Relaxed structures: HfTiSSe3

Sheets with different numbers of (100) layers were taken from layered HfTiSSe3, stacked as in the bulk. Indices refer to the conventional cell of the ordered crystal (C2/m). Each sheet stands free in vacuum, and its atoms and in-plane lattice relaxed.

HfTiSSe3 (C2/m), relaxed in r2SCAN+D3(BJ) (our DFT code):
{"group": "C2/m", "cell": {"a": 24.986, "b": 3.62, "c": 6.262, "beta": 104.19}, "sites": [["Hf", "4i", 0.1215, 0, 0.123], ["S", "4i", 0.0674, 0, 0.7275], ["Se", "4i", 0.0574, 0.5, 0.2418], ["Se", "4i", 0.1861, 0, 0.5286], ["Se", "4i", 0.1876, 0.5, 0.0166], ["Ti", "4i", 0.1227, 0.5, 0.6306]]}

HfTiSSe3 (C2/m), relaxed in rVV10 (our DFT code):
{"group": "C2/m", "cell": {"a": 25.063, "b": 3.659, "c": 6.331, "beta": 104.21}, "sites": [["Hf", "4i", 0.1214, 0, 0.1244], ["S", "4i", 0.067, 0, 0.7276], ["Se", "4i", 0.0561, 0.5, 0.2413], ["Se", "4i", 0.1873, 0, 0.5291], ["Se", "4i", 0.1888, 0.5, 0.0176], ["Ti", "4i", 0.1225, 0.5, 0.6326]]}

HfTiSSe3 (C2/m), relaxed in HSE06+D3 (VASP):
{"group": "C2/m", "cell": {"a": 25.46, "b": 3.605, "c": 6.238, "beta": 103.93}, "sites": [["Hf", "4i", 0.1219, 0, 0.1227], ["S", "4i", 0.0688, 0, 0.7281], ["Se", "4i", 0.0591, 0.5, 0.2432], ["Se", "4i", 0.1849, 0, 0.5286], ["Se", "4i", 0.1865, 0.5, 0.0146], ["Ti", "4i", 0.1229, 0.5, 0.6301]]}

A sheet of HfTiSSe3 (C2/m), 1 layer, relaxed in r2SCAN+D3(BJ) (our DFT code):
6
Lattice="6.2736 0 0 0 3.6276 0 0 0 16.2216" pbc="T T F"
Se 5.106 1.814 6.535
S 2.111 0 6.781
Hf 6.237 0 8.094
Ti 3.061 1.814 8.109
Se 4.087 0 9.652
Se 1.042 1.814 9.694

A sheet of HfTiSSe3 (C2/m), 1 layer, relaxed in rVV10 (our DFT code):
6
Lattice="6.3304 0 0 0 3.6565 0 0 0 16.2216" pbc="T T F"
Se 5.153 1.828 6.498
S 2.132 0 6.765
Hf 6.291 0 8.091
Ti 3.084 1.828 8.1
Se 4.127 0 9.682
Se 1.053 1.828 9.728

A sheet of HfTiSSe3 (C2/m), 1 layer, relaxed in HSE06+D3 (VASP):
6
Lattice="6.2488 0 0 0 3.612 0 0 0 16.2216" pbc="T T F"
Se 5.081 1.806 6.538
S 2.105 0 6.781
Hf 6.215 0 8.093
Ti 3.052 1.806 8.113
Se 4.064 0 9.647
Se 1.042 1.806 9.692

A sheet of HfTiSSe3 (C2/m), 2 layers, relaxed in r2SCAN+D3(BJ) (our DFT code):
12
Lattice="6.2688 0 0 0 3.6255 0 0 0 22.4171" pbc="T T F"
Se 5.1 1.813 6.529
S 2.116 0 6.783
Hf 6.232 0 8.08
Ti 3.054 1.813 8.125
Se 4.093 0 9.654
Se 1.037 1.813 9.687
Se 2.012 0 12.73
Se 5.225 1.813 12.764
Ti 6.264 0 14.292
Hf 3.086 1.813 14.337
S 0.933 1.813 15.634
Se 4.218 0 15.888

A sheet of HfTiSSe3 (C2/m), 2 layers, relaxed in rVV10 (our DFT code):
12
Lattice="6.3317 0 0 0 3.6594 0 0 0 22.4171" pbc="T T F"
Se 5.15 1.83 6.483
S 2.142 0 6.761
Hf 6.292 0 8.062
Ti 3.077 1.83 8.113
Se 4.14 0 9.677
Se 1.048 1.83 9.711
Se 2.032 0 12.706
Se 5.271 1.83 12.74
Ti 0.003 0 14.304
Hf 3.12 1.83 14.355
S 0.938 1.83 15.656
Se 4.261 0 15.934

A sheet of HfTiSSe3 (C2/m), 2 layers, relaxed in HSE06+D3 (VASP):
12
Lattice="6.2443 0 0 0 3.6091 0 0 0 22.4171" pbc="T T F"
Se 5.077 1.805 6.457
S 2.108 0 6.703
Hf 6.213 0 8.01
Ti 3.051 1.805 8.041
Se 4.066 0 9.57
Se 1.04 1.805 9.61
Se 1.997 0 12.807
Se 5.215 1.805 12.847
Ti 6.23 0 14.376
Hf 3.068 1.805 14.407
S 0.929 1.805 15.714
Se 4.205 0 15.96
